Crystal record: Ti2MnPd3Cd2 (Fmmm)

This crystal was modelled from TiMn2Al (P4/mmm) by replacing Al by Cd, then replacing 75% of the Mn by Pd in an ordered pattern.

We optimised the atoms and lattice with plane-wave PBEsol in Quantum ESPRESSO, keeping the symmetry. For comparison we relaxed it with the machine-learned potential PET-OMat-S.

Computing times, on virtual CPUs of a shared AMD EPYC server
Method | k-points | One run
PBEsol (Quantum ESPRESSO) | 9×9×9 | 7.9 min on 16 CPUs
r2SCAN (VASP) | 9×9×9 | not given
PET-OMat-S | n/a | under 1 s on 1 CPU
PBEsol+DMFT (w2dynamics) | 8×8×8 | not given
One run is the wall time to compute the 8-atom cell from scratch, at fixed geometry with those k-points, plus any analysis of its bands, orbitals and charges, which differs between methods. DMFT's k-points and times are for primitive cells, which can have fewer atoms, and one run covers its bands and all the iterations of its loop.

A machine-learned potential finds that this structure, once disturbed, distorts and gains at least 16 meV per atom. The formation energy's elemental references include antiferromagnetic fcc Mn. The spins were started parallel, and another order may lie lower.

The crystal is orthorhombic (Fmmm). Its primitive cell in extended XYZ format, in Å:
8
Lattice="4.3638 0 3.1784 0 4.5057 3.1784 0 -4.5057 3.1784" pbc="T T T"
Cd 2.182 -2.253 3.178
Cd 2.182 2.253 3.178
Ti 0 0 0
Ti 0 0 3.178
Pd 0 2.253 1.589
Pd 0 -2.253 1.589
Pd 2.182 0 1.589
Mn 2.182 0 4.768

Property | Method and value
Formation energy (eV/atom) | PET-OMat-S gives −0.244
Volume per atom (Å³) | PET-OMat-S gives 16.20
Bulk modulus (GPa) | PET-OMat-S gives 88

Dynamical mean-field theory (PBEsol+DMFT in w2dynamics; U = 6 eV and J = 0.76 eV on Mn d; U = 5.1 eV and J = 0.7 eV on Pd d; U = 3.7 eV and J = 0.57 eV on Ti d) describes the paramagnet at 600 K. Such results depend on U and J. The paramagnet is a metal whose quasiparticles are damped, so its mass enhancement is rough. It has a mass enhancement of 2.0 and unscreened d moments of up to 1.7 μB.

At 0 K, PET-OMat-S finds it unstable, with imaginary vibration at the zone centre (down to 84i cm⁻¹).